Relaxed structures: Ca4InBi

In Ca4InBi, a fraction x of the Ca atoms was replaced by Sr. Every composition used one cell of 12 atoms with 8 of these sites, and the atoms and the lattice relaxed.

Sr3Ca5In2Bi2 (Fmm2), relaxed in PBE (VASP):
{"group": "Fmm2", "cell": {"a": 10.097, "b": 10.119, "c": 17.325}, "sites": [["Bi", "8d", 0.2471, 0, 0.6209], ["Ca", "4a", 0, 0, 0.7519], ["Ca", "8b", 0.25, 0.25, 0.2543], ["Ca", "8d", 0.2425, 0, 0.9284], ["In", "8c", 0, 0.2414, 0.875], ["Sr", "4a", 0, 0, 0.2553], ["Sr", "8c", 0, 0.2469, 0.5678]]}

Sr2Ca2InBi (Pmm2), relaxed in r2SCAN (VASP):
{"group": "Pmm2", "cell": {"a": 5.076, "b": 5.109, "c": 8.668}, "sites": [["Bi", "1a", 0, 0, 0.7402], ["Ca", "1a", 0, 0, 0.3599], ["Ca", "1b", 0, 0.5, 0.0106], ["In", "1d", 0.5, 0.5, 0.2503], ["Sr", "1c", 0.5, 0, 0.0062], ["Sr", "1d", 0.5, 0.5, 0.6328]]}

Sr2Ca2InBi (Pmm2), relaxed in PBE (VASP):
{"group": "Pmm2", "cell": {"a": 5.078, "b": 5.11, "c": 8.743}, "sites": [["Bi", "1a", 0, 0, 0.7387], ["Ca", "1a", 0, 0, 0.3588], ["Ca", "1b", 0, 0.5, 0.0095], ["In", "1d", 0.5, 0.5, 0.2527], ["Sr", "1c", 0.5, 0, 0.0059], ["Sr", "1d", 0.5, 0.5, 0.6345]]}

Sr7CaIn2Bi2 (Fmm2), relaxed in PBE (VASP):
{"group": "Fmm2", "cell": {"a": 10.461, "b": 10.464, "c": 17.776}, "sites": [["Bi", "8d", 0.2446, 0, 0.877], ["Ca", "4a", 0, 0, 0.7477], ["In", "8c", 0, 0.2442, 0.6253], ["Sr", "4a", 0, 0, 0.2473], ["Sr", "8b", 0.25, 0.25, 0.2481], ["Sr", "8c", 0, 0.2439, 0.9333], ["Sr", "8d", 0.2433, 0, 0.5689]]}

Sr4InBi (P4mm), relaxed in r2SCAN (VASP):
{"group": "P4mm", "cell": {"a": 5.269, "c": 8.872}, "sites": [["Bi", "1a", 0, 0, 0.7461], ["In", "1b", 0.5, 0.5, 0.2496], ["Sr", "1a", 0, 0, 0.3652], ["Sr", "1b", 0.5, 0.5, 0.6297], ["Sr", "2c", 0, 0.5, 0.0046]]}

Sr4InBi (P4mm), relaxed in PBE (VASP):
{"group": "P4mm", "cell": {"a": 5.265, "c": 8.969}, "sites": [["Bi", "1a", 0, 0, 0.7437], ["In", "1b", 0.5, 0.5, 0.252], ["Sr", "1a", 0, 0, 0.3642], ["Sr", "1b", 0.5, 0.5, 0.6323], ["Sr", "2c", 0, 0.5, 0.0039]]}
